Crystal record: Cs2Au2Br5F (Fmm2)

Cs2Au2Br5F was modelled from Cs2Au2Br5Cl (Fmm2; itself made from CsAuBr3 by substitution) by replacing Cl by F.

The geometry is from PBE (ABINIT, 22 Ha cutoff) under symmetry constraints. Single-point runs followed with r2SCAN (VASP). Values from the machine-learned potential PET-MAD-S 1.6 follow a separate relaxation.

Computing times, on virtual CPUs of a shared server
Method | k-points | One run
PBE (ABINIT) | 4×4×4 | 4.8 min on 16 CPUs
r2SCAN (VASP) | 4×4×4 | not given
PET-MAD-S 1.6 | n/a | under 1 s on 1 CPU
One run is the wall time to compute the 10-atom cell from scratch, at fixed geometry with those k-points, plus any analysis of its bands, orbitals and charges, which differs between methods.

A machine-learned potential finds that this structure, once disturbed, distorts and gains at least 6 meV per atom. The formation energy's elemental references include the Br2 molecule.

The crystal is orthorhombic (Fmm2). Its primitive cell in extended XYZ format, in Å:
10
Lattice="-4.2893 4.0568 5.413 3.8386 4.0586 5.413 -0.4507 8.1154 0" pbc="T T T"
F -0.451 8.115 8.667
Br 1.329 6.433 5.492
Br 1.665 10.353 5.28
Br -2.23 9.798 5.492
Br -2.567 5.878 5.28
Br -0.451 8.115 2.332
Cs -0.676 12.173 8.125
Cs -0.225 4.058 2.712
Au -0.451 8.115 10.703
Au -0.451 8.115 5.461

Property | Method and value
Band gap (eV) | r2SCAN gives 1.09
Formation energy (eV/atom) | PBE gives −1.108, PET-MAD-S 1.6 gives −1.272
Volume per atom (Å³) | PBE gives 35.71, PET-MAD-S 1.6 gives 32.84

Local-orbital PBE+D3 in the program SIESTA disagrees on the band gap, giving 0.55 eV.

At 0 K, PET-MAD-S 1.6 finds it unstable, with imaginary vibration at the zone centre (down to 36i cm⁻¹).